Relaxed structures: Ti2N

In Ti2N, every Ti atom was replaced by Zr, Hf or W. Each began in the structure of Ti2N, and the atoms and the lattice relaxed within its symmetry.

W2N (P42/mnm), unstable to distortion according to a learned potential, relaxed in PBEsol:
{"group": "P4_2/mnm", "cell": {"a": 5.099, "c": 2.841}, "sites": [["N", "2a", 0, 0, 0], ["W", "4f", 0.2208, 0.7792, 0.5]]}

W2N (P42/mnm), held on the lattice of Ti2N, relaxed in PBEsol:
{"group": "P4_2/mnm", "cell": {"a": 4.903, "c": 3.003}, "sites": [["N", "2a", 0, 0, 0], ["W", "4f", 0.2146, 0.7854, 0.5]]}
